Relaxed structures: TaNb2C2

In TaNb2C2, one Nb atom in 14 was replaced by Sc, V or Mo. All runs used one cell of 35 atoms, in which the atoms and the lattice relaxed.

TaNb2C2 (R-3m), relaxed in HSE06:
{"group": "R-3m", "cell": {"a": 3.138, "c": 22.359}, "sites": [["C", "6c", 0, 0, 0.3917], ["Nb", "6c", 0, 0, 0.2217], ["Ta", "3a", 0, 0, 0]]}

TaNb2C2 (R-3m), relaxed in HISS:
{"group": "R-3m", "cell": {"a": 3.126, "c": 22.352}, "sites": [["C", "6c", 0, 0, 0.3915], ["Nb", "6c", 0, 0, 0.2216], ["Ta", "3a", 0, 0, 0]]}

Sc substituting for Nb in TaNb2C2 (R-3m), 1 in 14, relaxed in r2SCAN:
{"group": "R3", "cell": {"a": 8.365, "c": 22.468}, "sites": [["C", "3a", 0, 0, 0.3919], ["C", "3a", 0, 0, 0.6083], ["C", "9b", 0.0475, 0.8097, 0.0578], ["C", "9b", 0.048, 0.8068, 0.2761], ["C", "9b", 0.1427, 0.4286, 0.6083], ["C", "9b", 0.1434, 0.4272, 0.3918], ["Nb", "3a", 0, 0, 0.778], ["Nb", "9b", 0.0456, 0.8076, 0.445], ["Nb", "9b", 0.0477, 0.8091, 0.8888], ["Nb", "9b", 0.1398, 0.4257, 0.7771], ["Nb", "9b", 0.1435, 0.4284, 0.2223], ["Sc", "3a", 0, 0, 0.2195], ["Ta", "3a", 0, 0, 0.9997], ["Ta", "9b", 0.0493, 0.8114, 0.6671], ["Ta", "9b", 0.1432, 0.4292, 0.9999]]}

Sc substituting for Nb in TaNb2C2 (R-3m), 1 in 14, relaxed in PBEsol:
{"group": "R3", "cell": {"a": 8.315, "c": 22.299}, "sites": [["C", "3a", 0, 0, 0.3921], ["C", "3a", 0, 0, 0.6081], ["C", "9b", 0.0475, 0.8097, 0.0582], ["C", "9b", 0.0479, 0.8071, 0.2757], ["C", "9b", 0.1427, 0.4286, 0.6081], ["C", "9b", 0.1435, 0.4273, 0.3921], ["Nb", "3a", 0, 0, 0.7779], ["Nb", "9b", 0.0455, 0.8076, 0.4449], ["Nb", "9b", 0.0476, 0.8092, 0.8889], ["Nb", "9b", 0.1397, 0.4255, 0.777], ["Nb", "9b", 0.1436, 0.4285, 0.2224], ["Sc", "3a", 0, 0, 0.2194], ["Ta", "3a", 0, 0, 0.9998], ["Ta", "9b", 0.0492, 0.8112, 0.6671], ["Ta", "9b", 0.1433, 0.4292, 0.9999]]}

Sc substituting for Nb in TaNb2C2 (R-3m), 1 in 14, relaxed in HSE06:
{"group": "R3", "cell": {"a": 8.332, "c": 22.358}, "sites": [["C", "3a", 0, 0, 0.3922], ["C", "3a", 0, 0, 0.6081], ["C", "9b", 0.0475, 0.8097, 0.0581], ["C", "9b", 0.048, 0.8067, 0.2758], ["C", "9b", 0.1427, 0.4286, 0.608], ["C", "9b", 0.1434, 0.4272, 0.3921], ["Nb", "3a", 0, 0, 0.7778], ["Nb", "9b", 0.0457, 0.8077, 0.4448], ["Nb", "9b", 0.0476, 0.8089, 0.889], ["Nb", "9b", 0.1399, 0.4257, 0.7769], ["Nb", "9b", 0.1434, 0.4284, 0.2225], ["Sc", "3a", 0, 0, 0.2194], ["Ta", "3a", 0, 0, 0.9995], ["Ta", "9b", 0.0495, 0.8116, 0.6672], ["Ta", "9b", 0.143, 0.4291, 0.9999]]}

Sc substituting for Nb in TaNb2C2 (R-3m), 1 in 14, relaxed in HISS:
{"group": "R3", "cell": {"a": 8.302, "c": 22.344}, "sites": [["C", "3a", 0, 0, 0.3921], ["C", "3a", 0, 0, 0.6083], ["C", "9b", 0.0475, 0.8097, 0.0579], ["C", "9b", 0.0481, 0.8066, 0.276], ["C", "9b", 0.1427, 0.4285, 0.6082], ["C", "9b", 0.1434, 0.4271, 0.3919], ["Nb", "3a", 0, 0, 0.7779], ["Nb", "9b", 0.0459, 0.8078, 0.4448], ["Nb", "9b", 0.0477, 0.8088, 0.8889], ["Nb", "9b", 0.1401, 0.426, 0.7771], ["Nb", "9b", 0.1432, 0.4284, 0.2223], ["Sc", "3a", 0, 0, 0.2195], ["Ta", "3a", 0, 0, 0.9993], ["Ta", "9b", 0.0497, 0.8118, 0.6673], ["Ta", "9b", 0.1429, 0.4291, 0.9999]]}

V substituting for Nb in TaNb2C2 (R-3m), 1 in 14, relaxed in r2SCAN:
{"group": "R3", "cell": {"a": 8.315, "c": 22.395}, "sites": [["C", "3a", 0, 0, 0.3914], ["C", "3a", 0, 0, 0.6079], ["C", "9b", 0.0466, 0.8139, 0.274], ["C", "9b", 0.0475, 0.8093, 0.0583], ["C", "9b", 0.1417, 0.4291, 0.3915], ["C", "9b", 0.1434, 0.4286, 0.6083], ["Nb", "3a", 0, 0, 0.7784], ["Nb", "9b", 0.0484, 0.8102, 0.445], ["Nb", "9b", 0.0493, 0.8084, 0.888], ["Nb", "9b", 0.1423, 0.4265, 0.2212], ["Nb", "9b", 0.1443, 0.4305, 0.7793], ["Ta", "3a", 0, 0, 0.9997], ["Ta", "9b", 0.0473, 0.8089, 0.6666], ["Ta", "9b", 0.1431, 0.4288, 0.9998], ["V", "3a", 0, 0, 0.2266]]}

V substituting for Nb in TaNb2C2 (R-3m), 1 in 14, relaxed in PBEsol:
{"group": "R3", "cell": {"a": 8.264, "c": 22.243}, "sites": [["C", "3a", 0, 0, 0.3917], ["C", "3a", 0, 0, 0.6076], ["C", "9b", 0.0467, 0.8139, 0.2738], ["C", "9b", 0.0476, 0.8094, 0.0585], ["C", "9b", 0.1416, 0.4291, 0.3917], ["C", "9b", 0.1435, 0.4287, 0.608], ["Nb", "3a", 0, 0, 0.7783], ["Nb", "9b", 0.0484, 0.8103, 0.445], ["Nb", "9b", 0.0492, 0.8084, 0.888], ["Nb", "9b", 0.1422, 0.4265, 0.2212], ["Nb", "9b", 0.1443, 0.4304, 0.7792], ["Ta", "3a", 0, 0, 0.9997], ["Ta", "9b", 0.0471, 0.8087, 0.6665], ["Ta", "9b", 0.143, 0.4287, 0.9998], ["V", "3a", 0, 0, 0.2267]]}

V substituting for Nb in TaNb2C2 (R-3m), 1 in 14, relaxed in HSE06:
{"group": "R3", "cell": {"a": 8.278, "c": 22.288}, "sites": [["C", "3a", 0, 0, 0.3923], ["C", "3a", 0, 0, 0.6083], ["C", "9b", 0.0457, 0.2374, 0.2749], ["C", "9b", 0.0482, 0.238, 0.0586], ["C", "9b", 0.1426, 0.7142, 0.6082], ["C", "9b", 0.148, 0.7131, 0.3931], ["Nb", "3a", 0, 0, 0.2218], ["Nb", "9b", 0.0471, 0.236, 0.8875], ["Nb", "9b", 0.0488, 0.2399, 0.4454], ["Nb", "9b", 0.1418, 0.7158, 0.7786], ["Nb", "9b", 0.1435, 0.715, 0.2216], ["Ta", "3a", 0, 0, 0.0003], ["Ta", "9b", 0.0477, 0.2381, 0.6667], ["Ta", "9b", 0.142, 0.7138, 0.0001], ["V", "3a", 0, 0, 0.7731]]}

V substituting for Nb in TaNb2C2 (R-3m), 1 in 14, relaxed in HISS:
{"group": "R3", "cell": {"a": 8.246, "c": 22.277}, "sites": [["C", "3a", 0, 0, 0.3915], ["C", "3a", 0, 0, 0.6079], ["C", "9b", 0.0463, 0.815, 0.2737], ["C", "9b", 0.0475, 0.8092, 0.0583], ["C", "9b", 0.1416, 0.4293, 0.3915], ["C", "9b", 0.1435, 0.4287, 0.6083], ["Nb", "3a", 0, 0, 0.7782], ["Nb", "9b", 0.0483, 0.8102, 0.4451], ["Nb", "9b", 0.0491, 0.8084, 0.888], ["Nb", "9b", 0.1423, 0.4268, 0.2212], ["Nb", "9b", 0.1446, 0.4308, 0.7793], ["Ta", "3a", 0, 0, 0.9997], ["Ta", "9b", 0.0471, 0.8086, 0.6665], ["Ta", "9b", 0.1429, 0.4285, 0], ["V", "3a", 0, 0, 0.2268]]}

Mo substituting for Nb in TaNb2C2 (R-3m), 1 in 14, relaxed in r2SCAN:
{"group": "R3", "cell": {"a": 8.317, "c": 22.457}, "sites": [["C", "3a", 0, 0, 0.391], ["C", "3a", 0, 0, 0.6083], ["C", "9b", 0.0476, 0.8101, 0.2748], ["C", "9b", 0.0478, 0.8093, 0.0583], ["C", "9b", 0.142, 0.4293, 0.3913], ["C", "9b", 0.1428, 0.4285, 0.6085], ["Mo", "3a", 0, 0, 0.2235], ["Nb", "3a", 0, 0, 0.779], ["Nb", "9b", 0.0489, 0.8109, 0.4449], ["Nb", "9b", 0.0493, 0.8091, 0.8881], ["Nb", "9b", 0.1425, 0.427, 0.2212], ["Nb", "9b", 0.1447, 0.4304, 0.7793], ["Ta", "3a", 0, 0, 0.9999], ["Ta", "9b", 0.0475, 0.8091, 0.6667], ["Ta", "9b", 0.1433, 0.4291, 0.9997]]}

Mo substituting for Nb in TaNb2C2 (R-3m), 1 in 14, relaxed in PBEsol:
{"group": "R3", "cell": {"a": 8.268, "c": 22.298}, "sites": [["C", "3a", 0, 0, 0.392], ["C", "3a", 0, 0, 0.6087], ["C", "9b", 0.0461, 0.2375, 0.2751], ["C", "9b", 0.0477, 0.2382, 0.0585], ["C", "9b", 0.1427, 0.7146, 0.6081], ["C", "9b", 0.1437, 0.7143, 0.3922], ["Mo", "3a", 0, 0, 0.7763], ["Nb", "3a", 0, 0, 0.2211], ["Nb", "9b", 0.0476, 0.2362, 0.8874], ["Nb", "9b", 0.0486, 0.2395, 0.4454], ["Nb", "9b", 0.1424, 0.7157, 0.7786], ["Nb", "9b", 0.1443, 0.7157, 0.2218], ["Ta", "3a", 0, 0, 0.0002], ["Ta", "9b", 0.0476, 0.2378, 0.6669], ["Ta", "9b", 0.1424, 0.714, 0]]}

Mo substituting for Nb in TaNb2C2 (R-3m), 1 in 14, relaxed in HSE06:
{"group": "R3", "cell": {"a": 8.278, "c": 22.36}, "sites": [["C", "3a", 0, 0, 0.3912], ["C", "3a", 0, 0, 0.6081], ["C", "9b", 0.0477, 0.8101, 0.2745], ["C", "9b", 0.0479, 0.8093, 0.0586], ["C", "9b", 0.1419, 0.4293, 0.3915], ["C", "9b", 0.1428, 0.4285, 0.6082], ["Mo", "3a", 0, 0, 0.2236], ["Nb", "3a", 0, 0, 0.779], ["Nb", "9b", 0.0489, 0.8109, 0.4448], ["Nb", "9b", 0.0495, 0.8093, 0.8881], ["Nb", "9b", 0.1425, 0.427, 0.2213], ["Nb", "9b", 0.1447, 0.4303, 0.7792], ["Ta", "3a", 0, 0, 0.9999], ["Ta", "9b", 0.0474, 0.809, 0.6667], ["Ta", "9b", 0.1433, 0.4293, 0.9997]]}

Mo substituting for Nb in TaNb2C2 (R-3m), 1 in 14, relaxed in HISS:
{"group": "R3", "cell": {"a": 8.251, "c": 22.332}, "sites": [["C", "3a", 0, 0, 0.3917], ["C", "3a", 0, 0, 0.609], ["C", "9b", 0.0459, 0.2373, 0.2753], ["C", "9b", 0.0476, 0.2382, 0.0583], ["C", "9b", 0.1426, 0.7145, 0.6082], ["C", "9b", 0.1434, 0.7143, 0.3919], ["Mo", "3a", 0, 0, 0.7764], ["Nb", "3a", 0, 0, 0.221], ["Nb", "9b", 0.0476, 0.2364, 0.8874], ["Nb", "9b", 0.0491, 0.2398, 0.4454], ["Nb", "9b", 0.1426, 0.7162, 0.7785], ["Nb", "9b", 0.1442, 0.7155, 0.2218], ["Ta", "3a", 0, 0, 0], ["Ta", "9b", 0.0474, 0.2373, 0.667], ["Ta", "9b", 0.1423, 0.714, 0]]}
